Crystal record: TaNbP2 (P-6)

This crystal was derived from TaNbN2 (P-6; itself made from TaN by substitution) by replacing N by P.

The geometry is from PBEsol (our DFT code, 420 eV cutoff) under symmetry constraints. Values from the machine-learned potential PET-MAD-S 1.6 and RPBE (VASP) follow a separate relaxation.

Computing times, on virtual CPUs of a shared Intel Xeon (Granite Rapids) server
Method | k-points | One run
PBEsol (our DFT code) | 6×6×5 | 93 s on 1 CPU
RPBE (VASP) | 6×6×5 | not given
r2SCAN+rVV10+SOC (our DFT code) | 6×6×5 | 2.3 min on 8 CPUs
PET-MAD-S 1.6 | n/a | under 1 s on 1 CPU
One run is the wall time to compute the 12-atom cell from scratch, at fixed geometry with those k-points, plus any analysis of its bands, orbitals and charges, which differs between methods.

A machine-learned potential finds that this structure, once disturbed, distorts and gains at least 570 meV per atom. The density of states is a broadened average over interpolated bands, and can be 20% or more from the value at the Fermi level itself. The formation energy's elemental references include orthorhombic P.

The crystal is hexagonal (P-6). Its primitive cell in extended XYZ format, in Å:
12
Lattice="6.1247 0 0 -3.0624 5.3042 0 0 0 6.5124" pbc="T T T"
P -0.686 5.302 4.885
P 1.873 3.247 4.885
P -1.187 2.059 4.885
P -0.686 5.302 1.627
P 1.873 3.247 1.627
P -1.187 2.059 1.627
Nb 0 3.536 0
Nb 3.062 1.768 0
Nb 3.062 1.768 3.256
Ta 0 0 4.647
Ta 0 0 1.865
Ta 0 3.536 3.256

Property | PBEsol | PET-MAD-S 1.6 | RPBE
Formation energy (eV/atom) | −0.464 | −0.440 | −0.397
Volume per atom (Å³) | 17.63 | 18.16 | 18.56
Density of states within 0.4 eV of E_F (states/eV per atom) | 0.39 | n/a | 0.43
Highest phonon at Γ (cm⁻¹) | 415 | 401 | n/a

It has no band gap in PBEsol, and the states at the Fermi level are mainly Nb d and Ta d.

At 0 K, PBEsol finds no imaginary vibration at the zone centre, though PET-MAD-S 1.6 finds it unstable, with imaginary vibration at the zone centre (down to 52i cm⁻¹).